Relaxed structures: YCrO3

Films of YCrO3 with (100) faces were cut to different thicknesses. Each has the bulk's composition, and bare surfaces. Indices refer to the conventional cell of the ordered crystal (Pnma). The in-plane lattice was held at the bulk's, and all atoms relaxed.

YCrO3 (Pnma), spin-polarized, not the ground state, relaxed in PBEsol (Quantum ESPRESSO):
{"group": "Pnma", "cell": {"a": 5.525, "b": 7.491, "c": 5.196}, "sites": [["Cr", "4a", 0, 0, 0], ["O", "4c", 0.0363, 0.75, 0.1085], ["O", "8d", 0.1974, 0.5552, 0.6918], ["Y", "4c", 0.0708, 0.25, 0.4801]]}

The (100) surface of YCrO3 (Pnma), 5.5 Å film, spin-polarized, not the ground state, relaxed in PBEsol (Quantum ESPRESSO):
20
Lattice="7.4907 0 0 0 5.1963 0 0 0 17.9418" pbc="T T F"
O 3.888 4.263 6.665
O 7.348 4.263 6.665
Y 1.873 5.039 7.261
O 5.618 2.106 7.435
Cr 3.834 2.718 7.712
Cr 7.402 2.718 7.712
Y 5.618 5.109 7.809
O 1.873 3.019 7.886
O 0.388 0.972 8.575
O 3.357 0.972 8.575
O 4.134 3.57 9.367
O 7.103 3.57 9.367
O 5.618 0.421 10.055
Y 1.873 2.511 10.132
Cr 0.089 0.12 10.23
Cr 3.656 0.12 10.23
O 1.873 4.704 10.507
Y 5.618 2.441 10.681
O 0.143 1.665 11.277
O 3.602 1.665 11.277

The (100) surface of YCrO3 (Pnma), 8.3 Å film, spin-polarized, not the ground state, relaxed in PBEsol (Quantum ESPRESSO):
30
Lattice="7.4907 0 0 0 5.1963 0 0 0 20.7035" pbc="T T F"
O 3.909 4.39 6.703
O 7.327 4.39 6.703
O 5.618 2.16 7.333
Y 1.873 5.139 7.332
Cr 3.857 2.781 7.634
Cr 7.379 2.781 7.634
O 1.873 3.007 7.684
Y 5.618 0.026 7.88
O 0.397 1.037 8.692
O 3.348 1.037 8.692
O 4.136 3.582 9.318
O 7.1 3.582 9.318
Y 1.873 2.457 9.908
O 5.618 0.568 10.171
Cr 0 0 10.352
Cr 3.745 0 10.352
O 1.873 4.628 10.533
Y 5.618 2.739 10.796
O 0.39 1.615 11.386
O 3.355 1.615 11.386
O 4.142 4.159 12.012
O 7.094 4.159 12.012
Y 1.873 5.17 12.823
O 5.618 2.189 13.02
Cr 0.112 2.415 13.07
Cr 3.633 2.415 13.07
Y 5.618 0.058 13.372
O 1.873 3.036 13.371
O 0.163 0.806 14
O 3.582 0.806 14

The (100) surface of YCrO3 (Pnma), 11.0 Å film, spin-polarized, not the ground state, relaxed in PBEsol (Quantum ESPRESSO):
40
Lattice="7.4907 0 0 0 5.1963 0 0 0 23.4652" pbc="T T F"
O 3.898 4.354 6.706
O 7.338 4.354 6.706
O 5.618 2.134 7.324
Y 1.873 5.092 7.351
Cr 3.855 2.746 7.648
Cr 7.381 2.746 7.648
O 1.873 2.961 7.697
Y 5.618 5.191 7.84
O 0.394 1.01 8.692
O 3.351 1.01 8.692
O 4.138 3.532 9.339
O 7.098 3.532 9.339
Y 1.873 2.414 9.937
O 5.618 0.541 10.095
Cr 3.762 5.179 10.323
Cr 7.474 5.179 10.323
O 1.873 4.607 10.464
Y 5.618 2.65 10.801
O 0.408 1.562 11.449
O 3.337 1.562 11.449
O 4.154 4.16 12.016
O 7.082 4.16 12.016
Y 1.873 0.052 12.664
O 5.618 2.009 13.001
Cr 0.017 2.581 13.142
Cr 3.728 2.581 13.142
O 1.873 3.139 13.371
Y 5.618 5.012 13.528
O 0.392 0.933 14.126
O 3.353 0.933 14.126
O 4.139 3.608 14.773
O 7.097 3.608 14.773
Y 1.873 2.593 15.625
Cr 0.109 0.148 15.818
Cr 3.636 0.148 15.818
O 5.618 0.363 15.768
Y 5.618 2.494 16.114
O 1.873 4.732 16.141
O 0.153 1.756 16.76
O 3.593 1.756 16.76
